Crystal record: In4NP2Sb (P3m1)

This crystal was modelled from Ga4NP2Sb (P3m1; itself made from GaP by substitution) by replacing Ga by In.

Method
The geometry is from r2SCAN (VASP, 520 eV cutoff) under symmetry constraints. Values from PBEsol (VASP), the machine-learned potential PET-OMat-S and mBEEF (VASP) follow a separate relaxation.

Computing times, on virtual CPUs of a shared Intel Xeon server
Method | k-points | One run
r2SCAN (VASP) | 11×11×3 | 4.2 min on 2 CPUs
PBEsol (VASP) | 11×11×3 | 2.1 min on 2 CPUs
r2SCAN+rVV10 (VASP) | 11×11×3 | 14 min on 2 CPUs
mBEEF (VASP) | 11×11×3 | 3.8 min on 2 CPUs
HSE06 (VASP) | 12×12×4 | 2.1 h on 16 CPUs
PET-OMat-S | n/a | under 1 s on 1 CPU
One run is the wall time to compute the 8-atom cell from scratch, at fixed geometry with those k-points, plus any analysis of its bands, orbitals and charges, which differs between methods. HSE06 (VASP) takes its exact exchange from every second k-point along each axis.

The formation energy's elemental references include orthorhombic P. mBEEF is a meta-GGA that was fitted to molecules, solids and adsorption together. The density of states is a broadened average over interpolated bands, and can be 20% or more from the value at the Fermi level itself.

Structure
The crystal is trigonal (P3m1). Its primitive cell in extended XYZ format, in Å:
8
Lattice="4.1111 0 0 -2.0555 3.5603 0 0 0 13.7279" pbc="T T T"
N 0 2.374 2.575
P 2.056 1.187 5.65
P 2.056 1.187 13.214
In 2.056 1.187 3.059
In 0 2.374 0.411
In 2.056 1.187 10.694
In 0 2.374 6.501
Sb 0 2.374 9.349

Properties
Property | r2SCAN | PBEsol | PET-OMat-S | mBEEF
Formation energy (eV/atom) | −0.066 | 0.062 | 0.045 | −0.001
Volume per atom (Å³) | 25.12 | 24.72 | 25.81 | 25.14
Bulk modulus (GPa) | n/a | n/a | 54 | n/a
Density of states at E_F (states/eV per atom) | 0.11 | 0.14 | n/a | 0.11

It has no band gap in r2SCAN. It has none in HSE06 either.

Stability
At 0 K, PET-OMat-S finds no imaginary vibration in a supercell of 32 atoms.